Relaxed structures: Mg2Sn2Se3Te

Biaxial strain was applied to Mg2Sn2Se3Te in the (100) plane. Positive strain is tensile. Indices refer to the conventional cell of the ordered crystal (Cm). The atoms and the rest of the lattice relaxed, so that the only stress is the imposed one.

Mg2Sn2Se3Te (Cm), relaxed in LDA (CP2K):
{"group": "Cm", "cell": {"a": 13.583, "b": 4.109, "c": 7.131, "beta": 99.9}, "sites": [["Mg", "2a", 0.0108, 0.5, 0.4842], ["Mg", "2a", 0.2455, 0.5, 0.2339], ["Se", "2a", 0.1229, 0.5, 0.8853], ["Se", "2a", 0.1271, 0, 0.3792], ["Se", "2a", 0.3678, 0, 0.1452], ["Sn", "2a", 0.2483, 0, 0.7602], ["Sn", "2a", 0.4968, 0.5, 0.0097], ["Te", "2a", 0.3808, 0.5, 0.6022]]}

Mg2Sn2Se3Te (Cm), -1% biaxial strain in the (100) plane, relaxed in r2SCAN (our DFT code):
{"group": "Cm", "cell": {"a": 13.826, "b": 4.096, "c": 7.316, "beta": 99.83}, "sites": [["Mg", "2a", 0.0044, 0.5, 0.4599], ["Mg", "2a", 0.2481, 0.5, 0.2378], ["Se", "2a", 0.1253, 0, 0.3842], ["Se", "2a", 0.1276, 0.5, 0.9015], ["Se", "2a", 0.3644, 0, 0.1491], ["Sn", "2a", 0.2471, 0, 0.7569], ["Sn", "2a", 0.4988, 0.5, 0.0065], ["Te", "2a", 0.3842, 0.5, 0.6041]]}

Mg2Sn2Se3Te (Cm), -1% biaxial strain in the (100) plane, relaxed in PBEsol (our DFT code):
{"group": "Cm", "cell": {"a": 13.773, "b": 4.078, "c": 7.102, "beta": 99.82}, "sites": [["Mg", "2a", 0.2566, 0, 0.7665], ["Mg", "2a", 0.4857, 0, 0.511], ["Se", "2a", 0.1338, 0.5, 0.8503], ["Se", "2a", 0.3723, 0.5, 0.6219], ["Se", "2a", 0.3783, 0, 0.1175], ["Sn", "2a", 0.0055, 0, 0.9913], ["Sn", "2a", 0.2496, 0.5, 0.2386], ["Te", "2a", 0.1182, 0, 0.4029]]}

Mg2Sn2Se3Te (Cm), -1% biaxial strain in the (100) plane, relaxed in LDA (CP2K):
{"group": "Cm", "cell": {"a": 13.703, "b": 4.068, "c": 7.059, "beta": 99.7}, "sites": [["Mg", "2a", 0.2552, 0, 0.7655], ["Mg", "2a", 0.487, 0, 0.5111], ["Se", "2a", 0.1328, 0.5, 0.8553], ["Se", "2a", 0.3728, 0.5, 0.622], ["Se", "2a", 0.3779, 0, 0.1169], ["Sn", "2a", 0.0041, 0, 0.9907], ["Sn", "2a", 0.2509, 0.5, 0.2391], ["Te", "2a", 0.1192, 0, 0.3994]]}

Mg2Sn2Se3Te (Cm), -2% biaxial strain in the (100) plane, relaxed in r2SCAN (our DFT code):
{"group": "Cm", "cell": {"a": 13.934, "b": 4.054, "c": 7.242, "beta": 99.92}, "sites": [["Mg", "2a", 0.2536, 0, 0.7631], ["Mg", "2a", 0.4925, 0, 0.5313], ["Se", "2a", 0.1354, 0.5, 0.8507], ["Se", "2a", 0.374, 0.5, 0.6175], ["Se", "2a", 0.3742, 0, 0.1049], ["Sn", "2a", 0.0025, 0, 0.9934], ["Sn", "2a", 0.2515, 0.5, 0.241], ["Te", "2a", 0.1162, 0, 0.3981]]}

Mg2Sn2Se3Te (Cm), -2% biaxial strain in the (100) plane, relaxed in PBEsol (our DFT code):
{"group": "Cm", "cell": {"a": 13.904, "b": 4.037, "c": 7.031, "beta": 99.56}, "sites": [["Mg", "2a", 0.2576, 0, 0.7667], ["Mg", "2a", 0.4841, 0, 0.5078], ["Se", "2a", 0.1343, 0.5, 0.8504], ["Se", "2a", 0.3719, 0.5, 0.6224], ["Se", "2a", 0.3789, 0, 0.1189], ["Sn", "2a", 0.0064, 0, 0.9917], ["Sn", "2a", 0.249, 0.5, 0.2382], ["Te", "2a", 0.118, 0, 0.4039]]}

Mg2Sn2Se3Te (Cm), -2% biaxial strain in the (100) plane, relaxed in LDA (CP2K):
{"group": "Cm", "cell": {"a": 13.823, "b": 4.027, "c": 6.987, "beta": 99.47}, "sites": [["Mg", "2a", 0.2554, 0, 0.7657], ["Mg", "2a", 0.4866, 0, 0.5104], ["Se", "2a", 0.133, 0.5, 0.8551], ["Se", "2a", 0.3723, 0.5, 0.6218], ["Se", "2a", 0.3784, 0, 0.1176], ["Sn", "2a", 0.0045, 0, 0.9909], ["Sn", "2a", 0.2507, 0.5, 0.2391], ["Te", "2a", 0.1191, 0, 0.3993]]}

Mg2Sn2Se3Te (Cm), -3% biaxial strain in the (100) plane, relaxed in r2SCAN (our DFT code):
{"group": "Cm", "cell": {"a": 14.055, "b": 4.013, "c": 7.168, "beta": 99.89}, "sites": [["Mg", "2a", 0.2561, 0, 0.7647], ["Mg", "2a", 0.4847, 0, 0.5089], ["Se", "2a", 0.1375, 0.5, 0.8544], ["Se", "2a", 0.3739, 0.5, 0.6228], ["Se", "2a", 0.3776, 0, 0.1155], ["Sn", "2a", 0.0047, 0, 0.9923], ["Sn", "2a", 0.2485, 0.5, 0.2378], ["Te", "2a", 0.1169, 0, 0.4036]]}

Mg2Sn2Se3Te (Cm), -3% biaxial strain in the (100) plane, relaxed in PBEsol (our DFT code):
{"group": "Cm", "cell": {"a": 14.036, "b": 3.995, "c": 6.959, "beta": 99.28}, "sites": [["Mg", "2a", 0.2584, 0, 0.7668], ["Mg", "2a", 0.4827, 0, 0.5055], ["Se", "2a", 0.1348, 0.5, 0.8505], ["Se", "2a", 0.3714, 0.5, 0.6227], ["Se", "2a", 0.3794, 0, 0.1198], ["Sn", "2a", 0.0072, 0, 0.992], ["Sn", "2a", 0.2485, 0.5, 0.2379], ["Te", "2a", 0.1176, 0, 0.4048]]}

Mg2Sn2Se3Te (Cm), -3% biaxial strain in the (100) plane, relaxed in LDA (CP2K):
{"group": "Cm", "cell": {"a": 13.945, "b": 3.986, "c": 6.916, "beta": 99.2}, "sites": [["Mg", "2a", 0.2574, 0, 0.7666], ["Mg", "2a", 0.4842, 0, 0.5056], ["Se", "2a", 0.1337, 0.5, 0.8553], ["Se", "2a", 0.3718, 0.5, 0.6225], ["Se", "2a", 0.379, 0, 0.1191], ["Sn", "2a", 0.0056, 0, 0.9912], ["Sn", "2a", 0.2495, 0.5, 0.2384], ["Te", "2a", 0.1187, 0, 0.4013]]}

Mg2Sn2Se3Te (Cm), -3% biaxial strain in the (100) plane, other dimensions held, relaxed in r2SCAN (our DFT code):
{"group": "Cm", "cell": {"a": 13.71, "b": 4.013, "c": 7.168, "beta": 99.55}, "sites": [["Mg", "2a", 0.0121, 0.5, 0.4807], ["Mg", "2a", 0.2438, 0.5, 0.2366], ["Se", "2a", 0.1234, 0.5, 0.8872], ["Se", "2a", 0.1276, 0, 0.3791], ["Se", "2a", 0.3642, 0, 0.1495], ["Sn", "2a", 0.2498, 0, 0.7608], ["Sn", "2a", 0.4949, 0.5, 0.0071], ["Te", "2a", 0.3841, 0.5, 0.599]]}

Mg2Sn2Se3Te (Cm), -3% biaxial strain in the (100) plane, other dimensions held, relaxed in PBEsol (our DFT code):
{"group": "Cm", "cell": {"a": 13.633, "b": 3.995, "c": 6.959, "beta": 99.76}, "sites": [["Mg", "2a", 0.2587, 0, 0.7672], ["Mg", "2a", 0.4834, 0, 0.5079], ["Se", "2a", 0.1338, 0.5, 0.8474], ["Se", "2a", 0.3708, 0.5, 0.6226], ["Se", "2a", 0.3796, 0, 0.1204], ["Sn", "2a", 0.0073, 0, 0.9916], ["Sn", "2a", 0.2485, 0.5, 0.2377], ["Te", "2a", 0.1179, 0, 0.4051]]}

Mg2Sn2Se3Te (Cm), -3% biaxial strain in the (100) plane, other dimensions held, relaxed in LDA (CP2K):
{"group": "Cm", "cell": {"a": 13.572, "b": 3.986, "c": 6.916, "beta": 99.6}, "sites": [["Mg", "2a", 0.2575, 0, 0.7664], ["Mg", "2a", 0.485, 0, 0.5096], ["Se", "2a", 0.1327, 0.5, 0.8522], ["Se", "2a", 0.3711, 0.5, 0.6221], ["Se", "2a", 0.3791, 0, 0.1194], ["Sn", "2a", 0.0057, 0, 0.9912], ["Sn", "2a", 0.2499, 0.5, 0.2382], ["Te", "2a", 0.1188, 0, 0.4008]]}
